Relaxed structures: Rb2O6IBr

Biaxial strain was applied to Rb2O6IBr in the (10-10) plane. Positive strain is tensile. The atoms and the rest of the lattice relaxed, so that the only stress is the imposed one.

Rb2O6IBr (R3m), relaxed in LDA (CP2K):
{"group": "R3m", "cell": {"a": 6.11, "c": 15.443}, "sites": [["Br", "3a", 0, 0, 0.7399], ["I", "3a", 0, 0, 0.2455], ["O", "9b", 0.1759, 0.3518, 0.8567], ["O", "9b", 0.1882, 0.3765, 0.3585], ["Rb", "3a", 0, 0, 0.0028], ["Rb", "3a", 0, 0, 0.502]]}

Rb2O6IBr (R3m), +0.5% biaxial strain in the (10-10) plane, relaxed in r2SCAN (our DFT code):
{"group": "Cm", "cell": {"a": 10.91, "b": 6.346, "c": 6.491, "beta": 124.09}, "sites": [["Br", "2a", 0.2626, 0, 0.7882], ["I", "2a", 0.2567, 0.5, 0.27], ["O", "2a", 0.4451, 0, 0.92], ["O", "2a", 0.4554, 0.5, 0.4229], ["O", "4b", 0.2343, 0.2803, 0.4237], ["O", "4b", 0.2373, 0.2064, 0.92], ["Rb", "2a", 0.0003, 0.5, 0.5015], ["Rb", "2a", 0.0007, 0, 0.002]]}

Rb2O6IBr (R3m), +0.5% biaxial strain in the (10-10) plane, relaxed in PBEsol (our DFT code):
{"group": "Cm", "cell": {"a": 10.793, "b": 6.28, "c": 6.449, "beta": 123.96}, "sites": [["Br", "2a", 0.2623, 0, 0.7873], ["I", "2a", 0.2559, 0.5, 0.2679], ["O", "2a", 0.448, 0, 0.9201], ["O", "2a", 0.4579, 0.5, 0.4232], ["O", "4b", 0.2326, 0.2764, 0.4231], ["O", "4b", 0.2365, 0.2102, 0.921], ["Rb", "2a", 0.0004, 0.5, 0.5016], ["Rb", "2a", 0.0014, 0, 0.0037]]}

Rb2O6IBr (R3m), +0.5% biaxial strain in the (10-10) plane, relaxed in LDA (CP2K):
{"group": "Cm", "cell": {"a": 10.551, "b": 6.14, "c": 6.261, "beta": 124.24}, "sites": [["Br", "2a", 0.2601, 0, 0.781], ["I", "2a", 0.2547, 0.5, 0.2641], ["O", "2a", 0.4534, 0, 0.9239], ["O", "2a", 0.4677, 0.5, 0.4287], ["O", "4b", 0.231, 0.2648, 0.4293], ["O", "4b", 0.2352, 0.2166, 0.9241], ["Rb", "2a", 0.4976, 0.5, 0.9924], ["Rb", "2a", 0.4981, 0, 0.4951]]}

Rb2O6IBr (R3m), +1% biaxial strain in the (10-10) plane, relaxed in r2SCAN (our DFT code):
{"group": "Cm", "cell": {"a": 10.876, "b": 6.377, "c": 6.508, "beta": 123.88}, "sites": [["Br", "2a", 0.2626, 0, 0.7886], ["I", "2a", 0.2568, 0.5, 0.2704], ["O", "2a", 0.4454, 0, 0.9191], ["O", "2a", 0.4557, 0.5, 0.4223], ["O", "4b", 0.2339, 0.2813, 0.4231], ["O", "4b", 0.237, 0.2054, 0.9199], ["Rb", "2a", 0.0005, 0.5, 0.5025], ["Rb", "2a", 0.0013, 0, 0.0032]]}

Rb2O6IBr (R3m), +1% biaxial strain in the (10-10) plane, relaxed in PBEsol (our DFT code):
{"group": "Cm", "cell": {"a": 10.764, "b": 6.311, "c": 6.469, "beta": 123.8}, "sites": [["Br", "2a", 0.2623, 0, 0.7878], ["I", "2a", 0.2559, 0.5, 0.2682], ["O", "2a", 0.4482, 0, 0.9191], ["O", "2a", 0.4581, 0.5, 0.4226], ["O", "4b", 0.2321, 0.2774, 0.4223], ["O", "4b", 0.2363, 0.2092, 0.9209], ["Rb", "2a", 0.0006, 0.5, 0.5028], ["Rb", "2a", 0.002, 0, 0.0053]]}

Rb2O6IBr (R3m), +1% biaxial strain in the (10-10) plane, relaxed in LDA (CP2K):
{"group": "Cm", "cell": {"a": 10.522, "b": 6.17, "c": 6.28, "beta": 124.07}, "sites": [["Br", "2a", 0.2602, 0, 0.7816], ["I", "2a", 0.2549, 0.5, 0.2646], ["O", "2a", 0.4536, 0, 0.9228], ["O", "2a", 0.4681, 0.5, 0.4283], ["O", "4b", 0.2305, 0.2658, 0.4285], ["O", "4b", 0.2351, 0.2156, 0.924], ["Rb", "2a", 0.498, 0.5, 0.9937], ["Rb", "2a", 0.4981, 0, 0.4961]]}

Rb2O6IBr (R3m), +1.5% biaxial strain in the (10-10) plane, relaxed in r2SCAN (our DFT code):
{"group": "Cm", "cell": {"a": 10.845, "b": 6.409, "c": 6.525, "beta": 123.69}, "sites": [["Br", "2a", 0.2628, 0, 0.7891], ["I", "2a", 0.2568, 0.5, 0.2707], ["O", "2a", 0.4456, 0, 0.9174], ["O", "2a", 0.4559, 0.5, 0.4225], ["O", "4b", 0.233, 0.2822, 0.422], ["O", "4b", 0.2372, 0.2045, 0.9201], ["Rb", "2a", 0.0006, 0.5, 0.5034], ["Rb", "2a", 0.002, 0, 0.0047]]}

Rb2O6IBr (R3m), +1.5% biaxial strain in the (10-10) plane, relaxed in PBEsol (our DFT code):
{"group": "Cm", "cell": {"a": 10.735, "b": 6.342, "c": 6.489, "beta": 123.65}, "sites": [["Br", "2a", 0.2624, 0, 0.7883], ["I", "2a", 0.2559, 0.5, 0.2685], ["O", "2a", 0.4484, 0, 0.918], ["O", "2a", 0.4584, 0.5, 0.422], ["O", "4b", 0.2315, 0.2784, 0.4214], ["O", "4b", 0.2362, 0.2082, 0.9208], ["Rb", "2a", 0.0007, 0.5, 0.5039], ["Rb", "2a", 0.0027, 0, 0.007]]}

Rb2O6IBr (R3m), +1.5% biaxial strain in the (10-10) plane, relaxed in LDA (CP2K):
{"group": "Cm", "cell": {"a": 10.496, "b": 6.201, "c": 6.302, "beta": 123.95}, "sites": [["Br", "2a", 0.2603, 0, 0.7822], ["I", "2a", 0.2549, 0.5, 0.2651], ["O", "2a", 0.4539, 0, 0.9215], ["O", "2a", 0.4684, 0.5, 0.4285], ["O", "4b", 0.2298, 0.2667, 0.4276], ["O", "4b", 0.2352, 0.2147, 0.9241], ["Rb", "2a", 0.4983, 0, 0.497], ["Rb", "2a", 0.4983, 0.5, 0.9945]]}

Rb2O6IBr (R3m), +1.5% biaxial strain in the (10-10) plane, other dimensions held, relaxed in r2SCAN (our DFT code):
{"group": "Cm", "cell": {"a": 10.937, "b": 6.409, "c": 6.54, "beta": 123.88}, "sites": [["Br", "2a", 0.2631, 0, 0.7894], ["I", "2a", 0.2568, 0.5, 0.2705], ["O", "2a", 0.4446, 0, 0.9177], ["O", "2a", 0.4546, 0.5, 0.4223], ["O", "4b", 0.2333, 0.2822, 0.4215], ["O", "4b", 0.2377, 0.2045, 0.92], ["Rb", "2a", 0.0009, 0.5, 0.5034], ["Rb", "2a", 0.0022, 0, 0.0056]]}

Rb2O6IBr (R3m), +1.5% biaxial strain in the (10-10) plane, other dimensions held, relaxed in PBEsol (our DFT code):
{"group": "Cm", "cell": {"a": 10.823, "b": 6.342, "c": 6.496, "beta": 123.74}, "sites": [["Br", "2a", 0.2627, 0, 0.7886], ["I", "2a", 0.256, 0.5, 0.2683], ["O", "2a", 0.4473, 0, 0.9184], ["O", "2a", 0.4569, 0.5, 0.4215], ["O", "4b", 0.2318, 0.2783, 0.421], ["O", "4b", 0.2366, 0.2083, 0.9206], ["Rb", "2a", 0.0011, 0.5, 0.504], ["Rb", "2a", 0.0032, 0, 0.0082]]}

Rb2O6IBr (R3m), +1.5% biaxial strain in the (10-10) plane, other dimensions held, relaxed in LDA (CP2K):
{"group": "Cm", "cell": {"a": 10.582, "b": 6.201, "c": 6.307, "beta": 124.01}, "sites": [["Br", "2a", 0.2607, 0, 0.7825], ["I", "2a", 0.255, 0.5, 0.265], ["O", "2a", 0.4528, 0, 0.9221], ["O", "2a", 0.4669, 0.5, 0.4275], ["O", "4b", 0.2302, 0.2667, 0.4273], ["O", "4b", 0.2354, 0.2147, 0.9237], ["Rb", "2a", 0.4987, 0, 0.4974], ["Rb", "2a", 0.4988, 0.5, 0.9957]]}
